Crystal record: BeMn4Se3Te2 (Imm2)

This crystal was derived from BeZn4Se3Te2 (Imm2; itself made from ZnSe by substitution) by replacing Zn by Mn.

We optimised the atoms and lattice with plane-wave r2SCAN in VASP, keeping the symmetry. We then ran the hybrid HSE06 (VASP) on the result. For comparison we relaxed it with PBEsol (VASP).

Computing times, on virtual CPUs of a shared Intel Xeon server
Method | k-points | One run
r2SCAN (VASP) | 8×8×8 | 16 min on 16 CPUs
PBEsol (VASP) | 8×8×8 | 5.4 min on 16 CPUs
HSE06 (VASP) | 4×4×4 | 80 min on 16 CPUs
One run is the wall time to compute the 10-atom cell from scratch, at fixed geometry with those k-points, plus any analysis of its bands, orbitals and charges, which differs between methods.

Spin-orbit coupling is left out of the properties listed below, though the crystal holds Te. The formation energy's elemental references include antiferromagnetic fcc Mn. Bulk BeMn4Se3Te2 was computed with parallel spins. At its relaxed geometry under PBEsol, one antiparallel start ends about 190 meV per magnetic atom lower, so the moment, gap and stability given are not the ground state's.

The crystal is orthorhombic (Imm2). Its primitive cell in POSCAR format:
BeMn4Se3Te2
1.0
0 -4.1398 0
-4.1993 0 0
2.0996 -2.0699 -15.1984
Be Mn Se Te
1 4 3 2
Direct
0.6096 0.3904 0.7808
0.0071 0.9929 0.9857
0.3919 0.6081 0.2163
0.7937 0.2063 0.4127
0.1957 0.8043 0.6086
0.3435 0.1565 0.3129
0.7453 0.7547 0.5093
0.1475 0.3525 0.705
0.9503 0.5497 0.0994
0.5654 0.9346 0.8693

Property | r2SCAN | HSE06 | PBEsol
Band gap (eV) | 0.47 | 1.38 | 0.00
Formation energy (eV/atom) | −0.708 | n/a | −0.128
Spin moment per atom (μB) | 2.00 | 2.00 | 1.94
Volume per atom (Å³) | 26.42 | n/a | 24.94

In r2SCAN the valence edge is mainly Te p and Mn d; the conduction edge is mainly Mn d.

At 0 K, the machine-learned potential SevenNet-l3i5 finds no imaginary vibration in a supercell of 40 atoms.